Relaxed structures: YSc6InN8

In YSc6InN8, every In atom was replaced by Al or Ga. Each began in the structure of YSc6InN8, and the atoms and the lattice relaxed within its symmetry.

YSc6InN8 (Cmmm), relaxed in HSE06:
{"group": "Cmmm", "cell": {"a": 6.444, "b": 9.148, "c": 6.447}, "sites": [["In", "2c", 0, 0.5, 0.5], ["N", "4i", 0, 0.2582, 0], ["N", "4j", 0, 0.2398, 0.5], ["N", "8o", 0.2487, 0.5, 0.2513], ["Sc", "2b", 0, 0.5, 0], ["Sc", "2d", 0, 0, 0.5], ["Sc", "8m", 0.25, 0.25, 0.2528], ["Y", "2a", 0, 0, 0]]}

YSc6InN8 (Cmmm), relaxed in PBEsol:
{"group": "Cmmm", "cell": {"a": 6.418, "b": 9.116, "c": 6.422}, "sites": [["In", "2c", 0, 0.5, 0.5], ["N", "4i", 0, 0.2583, 0], ["N", "4j", 0, 0.2389, 0.5], ["N", "8o", 0.2492, 0.5, 0.2504], ["Sc", "2b", 0, 0.5, 0], ["Sc", "2d", 0, 0, 0.5], ["Sc", "8m", 0.25, 0.25, 0.2525], ["Y", "2a", 0, 0, 0]]}

YSc6InN8 (Cmmm), relaxed in r2SCAN:
{"group": "Cmmm", "cell": {"a": 6.46, "b": 9.172, "c": 6.463}, "sites": [["In", "2c", 0, 0.5, 0.5], ["N", "4i", 0, 0.2582, 0], ["N", "4j", 0, 0.2397, 0.5], ["N", "8o", 0.2487, 0.5, 0.2513], ["Sc", "2b", 0, 0.5, 0], ["Sc", "2d", 0, 0, 0.5], ["Sc", "8m", 0.25, 0.25, 0.2527], ["Y", "2a", 0, 0, 0]]}

YSc6AlN8 (Cmmm), relaxed in PBEsol:
{"group": "Cmmm", "cell": {"a": 6.304, "b": 9.008, "c": 6.318}, "sites": [["Al", "2c", 0, 0.5, 0.5], ["N", "4i", 0, 0.2562, 0], ["N", "4j", 0, 0.2509, 0.5], ["N", "8o", 0.2383, 0.5, 0.2637], ["Sc", "2b", 0, 0.5, 0], ["Sc", "2d", 0, 0, 0.5], ["Sc", "8m", 0.25, 0.25, 0.2557], ["Y", "2a", 0, 0, 0]]}

YSc6AlN8 (Cmmm), relaxed in r2SCAN:
{"group": "Cmmm", "cell": {"a": 6.341, "b": 9.068, "c": 6.356}, "sites": [["Al", "2c", 0, 0.5, 0.5], ["N", "4i", 0, 0.2559, 0], ["N", "4j", 0, 0.2513, 0.5], ["N", "8o", 0.2379, 0.5, 0.2644], ["Sc", "2b", 0, 0.5, 0], ["Sc", "2d", 0, 0, 0.5], ["Sc", "8m", 0.25, 0.25, 0.2561], ["Y", "2a", 0, 0, 0]]}

YSc6GaN8 (Cmmm), relaxed in PBEsol:
{"group": "Cmmm", "cell": {"a": 6.327, "b": 9.066, "c": 6.335}, "sites": [["Ga", "2c", 0, 0.5, 0.5], ["N", "4i", 0, 0.2568, 0], ["N", "4j", 0, 0.2442, 0.5], ["N", "8o", 0.2417, 0.5, 0.259], ["Sc", "2b", 0, 0.5, 0], ["Sc", "2d", 0, 0, 0.5], ["Sc", "8m", 0.25, 0.25, 0.2552], ["Y", "2a", 0, 0, 0]]}

YSc6GaN8 (Cmmm), relaxed in r2SCAN:
{"group": "Cmmm", "cell": {"a": 6.365, "b": 9.124, "c": 6.374}, "sites": [["Ga", "2c", 0, 0.5, 0.5], ["N", "4i", 0, 0.2566, 0], ["N", "4j", 0, 0.2448, 0.5], ["N", "8o", 0.2412, 0.5, 0.2598], ["Sc", "2b", 0, 0.5, 0], ["Sc", "2d", 0, 0, 0.5], ["Sc", "8m", 0.25, 0.25, 0.2556], ["Y", "2a", 0, 0, 0]]}
